Relaxed structures: SbInSeTe2

Sheets with different numbers of (0001) layers were taken from layered SbInSeTe2, stacked as in the bulk. Indices refer to the conventional cell of the ordered crystal (R3m). Each sheet stands free in vacuum, and its atoms and in-plane lattice relaxed.

SbInSeTe2 (R3m), relaxed in PBE+D3(BJ) (VASP):
{"group": "R3m", "cell": {"a": 4.189, "c": 28.728}, "sites": [["In", "3a", 0, 0, 0.8948], ["Sb", "3a", 0, 0, 0.1065], ["Se", "3a", 0, 0, 0.5031], ["Te", "3a", 0, 0, 0.2826], ["Te", "3a", 0, 0, 0.7131]]}

A sheet of SbInSeTe2 (R3m), 1 layer, relaxed in PBE+D3(BJ) (VASP):
5
Lattice="4.173 0 0 -2.0865 3.6139 0 0 0 19.8041" pbc="T T F"
Te 0 2.409 6.499
In 0 0 8.027
Se 2.086 1.205 9.796
Sb 0 2.409 11.567
Te 0 0 13.315

A sheet of SbInSeTe2 (R3m), 2 layers, relaxed in PBE+D3(BJ) (VASP):
10
Lattice="4.1831 0 0 -2.0916 3.6227 0 0 0 29.3821" pbc="T T F"
Te 0 2.415 6.475
In 0 0 7.999
Se 2.092 1.208 9.757
Sb 0 2.415 11.525
Te 0 0 13.269
Te 2.092 1.208 16.12
In 0 2.415 17.658
Se 0 0 19.404
Sb 2.092 1.208 21.176
Te 0 2.415 22.913

A sheet of SbInSeTe2 (R3m), 3 layers, relaxed in PBE+D3(BJ) (VASP):
15
Lattice="4.1824 0 0 -2.0912 3.6221 0 0 0 38.96" pbc="T T F"
Te 0 2.415 6.426
In 0 0 7.962
Se 2.091 1.207 9.71
Sb 0 2.415 11.488
Te 0 0 13.23
Te 2.091 1.207 16.085
In 0 2.415 17.629
Se 0 0 19.356
Sb 2.091 1.207 21.143
Te 0 2.415 22.88
Te 0 0 25.739
In 2.091 1.207 27.282
Se 0 2.415 29.021
Sb 0 0 30.798
Te 2.091 1.207 32.533
